Relaxed structures: HfGeO4

In HfGeO4, one Hf atom in 4 was replaced by V or Ta. All runs used one cell of 24 atoms, in which the atoms and the lattice relaxed.

HfGeO4 (Pmn21), relaxed in PBEsol (GPAW):
{"group": "Pmn2_1", "cell": {"a": 3.076, "b": 9.298, "c": 4.617}, "sites": [["Ge", "2a", 0, 0.8872, 0.5024], ["Hf", "2a", 0, 0.3624, 0.4993], ["O", "2a", 0, 0.0209, 0.1935], ["O", "2a", 0, 0.2053, 0.8202], ["O", "2a", 0, 0.5338, 0.2006], ["O", "2a", 0, 0.7408, 0.784]]}

V substituting for Hf in HfGeO4 (Pmn21), 1 in 4, spin-polarized, relaxed in PBEsol (GPAW):
24
Lattice="-3.0278 0.0014 -4.576 3.0278 0.0014 -4.576 0 -9.2443 0.0028" pbc="T T T"
O -0.008 -7.35 -8.309
O 0.058 -2.439 -8.189
Hf 0.005 -5.833 -6.859
Ge 0.021 -1.073 -6.883
O -1.514 -1.989 -5.972
O 1.514 -1.911 -6.03
O -1.514 -6.834 -5.88
O 1.514 -6.821 -5.873
O -0.003 -9.071 -5.453
O -0.125 -4.272 -5.469
Ge -1.514 -8.19 -4.588
Ge 1.514 -8.201 -4.578
Hf 1.514 -3.38 -4.6
V -1.514 -3.27 -4.592
O 0.008 -7.351 -3.733
O -0.058 -2.44 -3.613
O 1.514 -4.958 -3.283
O -1.514 -4.804 -3.195
O 1.514 -0.266 -3.165
O -1.514 -0.193 -3.166
Hf -0.005 -5.834 -2.283
Ge -0.021 -1.075 -2.307
O 0.003 -9.073 -0.877
O 0.125 -4.273 -0.893

Ta substituting for Hf in HfGeO4 (Pmn21), 1 in 4, relaxed in PBEsol (GPAW):
24
Lattice="-3.0653 -0.0164 -4.6336 3.0653 -0.0164 -4.6336 0 -9.3218 -0.033" pbc="T T T"
O 0.002 -7.419 -8.454
O 0.042 -2.49 -8.305
Hf -0.003 -5.965 -6.977
Ge 0.016 -1.066 -6.95
O -1.533 -2.008 -6.086
O 1.533 -1.954 -6.114
O -1.533 -6.909 -5.988
O 1.533 -6.894 -5.98
O -0.072 -4.368 -5.586
O -0.004 -9.139 -5.544
Ge -1.533 -8.277 -4.668
Ge 1.533 -8.282 -4.662
Hf 1.533 -3.414 -4.655
Ta -1.533 -3.37 -4.63
O -0.002 -7.402 -3.82
O -0.042 -2.474 -3.672
O 1.533 -4.987 -3.298
O -1.533 -4.901 -3.271
O 1.533 -0.252 -3.208
O -1.533 -0.21 -3.21
Hf 0.003 -5.949 -2.343
Ge -0.016 -1.05 -2.317
O 0.072 -4.352 -0.952
O 0.004 -9.123 -0.911
